K3BO3 (P63/m)

This crystal was built from Tl3BO3 (P63/m) by replacing Tl by K.

How was it computed?
r2SCAN: meta-GGA DFT (our DFT code), gave the structure
HSE06: hybrid DFT (VASP), at the r2SCAN geometry
PBEsol: plane-wave DFT (our DFT code), relaxed for itself

Computing times, on virtual CPUs of a shared Intel Xeon server
Method | k-points | One run
r2SCAN (our DFT code) | 4×4×8 | 2.8 min on 1 CPU
PBEsol (our DFT code) | 4×4×8 | 86 s on 1 CPU
r2SCAN+D3(BJ)-ATM (our DFT code) | 4×4×8 | 87 s on 1 CPU
HISS (our DFT code) | 2×2×4 | 3 min on 1 CPU
HSE06 (VASP) | 2×2×4 | not given
One run is the wall time to compute the 14-atom cell from scratch, at fixed geometry with those k-points, plus any analysis of its bands, orbitals and charges, which differs between methods.

An atom moved by 0.9 Å as the cell relaxed, so its bonds may not be those that it was built with.

Where are the atoms?
The crystal is hexagonal (P63/m). Its primitive cell in POSCAR format:
K3BO3
1.0
9.8 0 0
-4.9 8.487 0
0 0 3.9479
B O K
2 6 6
Direct
0.3333 0.6667 0.25
0.6667 0.3333 0.75
0.1918 0.5243 0.25
0.8082 0.4757 0.75
0.6675 0.1918 0.75
0.3325 0.8082 0.25
0.4757 0.6675 0.25
0.5243 0.3325 0.75
0.4424 0.1109 0.25
0.5576 0.8891 0.75
0.3315 0.4424 0.75
0.6685 0.5576 0.25
0.8891 0.3315 0.25
0.1109 0.6685 0.75

What does the calculation predict?
Property | Method and value
Band gap (eV) | r2SCAN gives 1.84, HSE06 gives 2.62, PBEsol gives 1.61
Formation energy (eV/atom) | r2SCAN gives −2.074, PBEsol gives −1.957
Volume per atom (Å³) | r2SCAN gives 23.45, PBEsol gives 23.09
Mean static permittivity | r2SCAN gives 3.9, PBEsol gives 4.1
Bulk modulus (GPa) | PBEsol gives 20
Harmonic-mean electron mass (m_e) | r2SCAN gives 0.921, PBEsol gives 0.819

In r2SCAN the gap is direct; the valence edge is mainly O p. The hybrid HISS in our DFT code disagrees on the band gap, giving 3.31 eV.

What is known of its stability?
At 0 K, r2SCAN finds no imaginary vibration at the zone centre.